Relaxed structures: HfZrB4

Films of HfZrB4 with (11-20) faces were cut to different thicknesses. Each has the bulk's composition, and bare surfaces. The in-plane lattice was held at the bulk's, and all atoms relaxed.

The (11-20) surface of HfZrB4 (P6/mmm), 4.7 Å film, relaxed in r2SCAN:
18
Lattice="7.0352 0 0 0 5.4576 0 0 0 16.1403" pbc="T T F"
Zr 3.518 2.729 6.415
Hf 0 2.729 6.454
B 1.729 0.866 6.585
B 5.306 0.866 6.585
B 1.729 4.592 6.585
B 5.306 4.592 6.585
Hf 0 0 8.07
Zr 3.518 0 8.07
B 1.743 1.843 8.07
B 5.292 1.843 8.07
B 1.743 3.614 8.07
B 5.292 3.614 8.07
B 1.729 0.866 9.555
B 5.306 0.866 9.555
B 1.729 4.592 9.555
B 5.306 4.592 9.555
Hf 0 2.729 9.686
Zr 3.518 2.729 9.726

The (11-20) surface of HfZrB4 (P6/mmm), 4.7 Å film, relaxed in PBEsol:
18
Lattice="6.9574 0 0 0 5.4392 0 0 0 16.1403" pbc="T T F"
Zr 3.479 2.72 6.433
Hf 0 2.72 6.466
B 1.713 0.865 6.591
B 5.244 0.865 6.591
B 1.713 4.574 6.591
B 5.244 4.574 6.591
Hf 0 0 8.07
Zr 3.479 0 8.07
B 1.727 1.837 8.07
B 5.23 1.837 8.07
B 1.727 3.602 8.07
B 5.23 3.602 8.07
B 1.713 0.865 9.55
B 5.244 0.865 9.55
B 1.713 4.574 9.55
B 5.244 4.574 9.55
Hf 0 2.72 9.674
Zr 3.479 2.72 9.708

The (11-20) surface of HfZrB4 (P6/mmm), 6.3 Å film, relaxed in r2SCAN:
24
Lattice="7.0352 0 0 0 5.4576 0 0 0 17.7105" pbc="T T F"
Hf 0 2.729 6.438
Zr 3.518 2.729 6.385
B 1.731 0.869 6.578
B 5.305 0.869 6.578
B 1.731 4.589 6.578
B 5.305 4.589 6.578
Hf 0 0 8.028
Zr 3.518 0 8.017
B 1.739 1.833 8.043
B 5.296 1.833 8.043
B 1.739 3.624 8.043
B 5.296 3.624 8.043
B 1.739 0.896 9.667
B 5.296 0.896 9.667
Hf 0 2.729 9.683
Zr 3.518 2.729 9.693
B 1.739 4.562 9.667
B 5.296 4.562 9.667
B 1.731 1.86 11.133
B 5.305 1.86 11.133
B 1.731 3.597 11.133
B 5.305 3.597 11.133
Hf 0 0 11.272
Zr 3.518 0 11.326

The (11-20) surface of HfZrB4 (P6/mmm), 6.3 Å film, relaxed in PBEsol:
24
Lattice="6.9574 0 0 0 5.4392 0 0 0 17.7105" pbc="T T F"
Zr 3.479 2.72 6.407
Hf 0 2.72 6.454
B 1.714 0.867 6.586
B 5.244 0.867 6.586
B 1.714 4.572 6.586
B 5.244 4.572 6.586
Hf 0 0 8.038
Zr 3.479 0 8.028
B 1.724 1.826 8.048
B 5.234 1.826 8.048
B 1.724 3.613 8.048
B 5.234 3.613 8.048
B 1.724 0.893 9.663
B 5.234 0.893 9.663
Hf 0 2.72 9.673
Zr 3.479 2.72 9.682
B 1.724 4.546 9.663
B 5.234 4.546 9.663
B 1.714 1.852 11.125
B 5.244 1.852 11.125
B 1.714 3.587 11.125
B 5.244 3.587 11.125
Hf 0 0 11.256
Zr 3.479 0 11.303

The (11-20) surface of HfZrB4 (P6/mmm), 7.9 Å film, relaxed in r2SCAN:
30
Lattice="7.0352 0 0 0 5.4576 0 0 0 19.2807" pbc="T T F"
Hf 0 2.729 6.437
Zr 3.518 2.729 6.384
B 1.729 0.863 6.565
B 5.306 0.863 6.565
B 1.729 4.595 6.565
B 5.306 4.595 6.565
Hf 0 0 8.014
Zr 3.518 0 7.998
B 1.738 1.832 8.043
B 5.297 1.832 8.043
B 1.738 3.626 8.043
B 5.297 3.626 8.043
B 1.737 0.91 9.64
B 5.298 0.91 9.64
Hf 0 2.729 9.64
Zr 3.518 2.729 9.64
B 1.737 4.547 9.64
B 5.298 4.547 9.64
B 1.738 1.832 11.238
B 5.297 1.832 11.238
B 1.738 3.626 11.238
B 5.297 3.626 11.238
Hf 0 0 11.267
Zr 3.518 0 11.283
B 1.729 0.863 12.716
B 5.306 0.863 12.716
B 1.729 4.595 12.716
B 5.306 4.595 12.716
Hf 0 2.729 12.844
Zr 3.518 2.729 12.896

The (11-20) surface of HfZrB4 (P6/mmm), 7.9 Å film, relaxed in PBEsol:
30
Lattice="6.9574 0 0 0 5.4392 0 0 0 19.2807" pbc="T T F"
Zr 3.479 2.72 6.411
Hf 0 2.72 6.457
B 1.713 0.862 6.577
B 5.245 0.862 6.577
B 1.713 4.577 6.577
B 5.245 4.577 6.577
Hf 0 0 8.026
Zr 3.479 0 8.012
B 1.722 1.826 8.049
B 5.235 1.826 8.049
B 1.722 3.613 8.049
B 5.235 3.613 8.049
B 1.721 0.908 9.64
B 5.237 0.908 9.64
Hf 0 2.72 9.64
Zr 3.479 2.72 9.64
B 1.721 4.531 9.64
B 5.237 4.531 9.64
B 1.722 1.826 11.232
B 5.235 1.826 11.232
B 1.722 3.613 11.232
B 5.235 3.613 11.232
Hf 0 0 11.254
Zr 3.479 0 11.269
B 1.713 0.862 12.704
B 5.245 0.862 12.704
B 1.713 4.577 12.704
B 5.245 4.577 12.704
Hf 0 2.72 12.824
Zr 3.479 2.72 12.87

The (11-20) surface of HfZrB4 (P6/mmm), 9.4 Å film, relaxed in r2SCAN:
36
Lattice="7.0352 0 0 0 5.4576 0 0 0 20.8508" pbc="T T F"
Hf 0 2.729 6.44
Zr 3.518 2.729 6.395
B 1.729 0.859 6.562
B 5.306 0.859 6.562
B 1.729 4.599 6.562
B 5.306 4.599 6.562
Hf 0 0 8.017
Zr 3.518 0 8
B 1.735 1.834 8.034
B 5.3 1.834 8.034
B 1.735 3.623 8.034
B 5.3 3.623 8.034
B 1.735 0.912 9.641
B 5.3 0.912 9.641
Hf 0 2.729 9.624
Zr 3.518 2.729 9.621
B 1.735 4.546 9.641
B 5.3 4.546 9.641
Hf 0 0 11.226
Zr 3.518 0 11.23
B 1.735 1.817 11.21
B 5.3 1.817 11.21
B 1.735 3.641 11.21
B 5.3 3.641 11.21
B 1.735 0.895 12.817
B 5.3 0.895 12.817
Hf 0 2.729 12.834
B 1.735 4.563 12.817
B 5.3 4.563 12.817
Zr 3.518 2.729 12.851
B 1.729 1.87 14.289
B 5.306 1.87 14.289
B 1.729 3.588 14.289
B 5.306 3.588 14.289
Hf 0 0 14.411
Zr 3.518 0 14.456

The (11-20) surface of HfZrB4 (P6/mmm), 9.4 Å film, relaxed in PBEsol:
36
Lattice="6.9574 0 0 0 5.4392 0 0 0 20.8508" pbc="T T F"
Zr 3.479 2.72 6.423
Hf 0 2.72 6.461
B 1.713 0.859 6.576
B 5.245 0.859 6.576
B 1.713 4.58 6.576
B 5.245 4.58 6.576
Hf 0 0 8.035
Zr 3.479 0 8.02
B 1.72 1.828 8.043
B 5.237 1.828 8.043
B 1.72 3.611 8.043
B 5.237 3.611 8.043
B 1.719 0.91 9.642
B 5.238 0.91 9.642
Hf 0 2.72 9.629
Zr 3.479 2.72 9.626
B 1.719 4.53 9.642
B 5.238 4.53 9.642
Hf 0 0 11.221
Zr 3.479 0 11.224
B 1.719 1.81 11.209
B 5.238 1.81 11.209
B 1.719 3.629 11.209
B 5.238 3.629 11.209
B 1.72 0.892 12.808
B 5.237 0.892 12.808
Hf 0 2.72 12.816
Zr 3.479 2.72 12.831
B 1.72 4.547 12.808
B 5.237 4.547 12.808
B 1.713 1.861 14.275
B 5.245 1.861 14.275
B 1.713 3.578 14.275
B 5.245 3.578 14.275
Hf 0 0 14.39
Zr 3.479 0 14.428
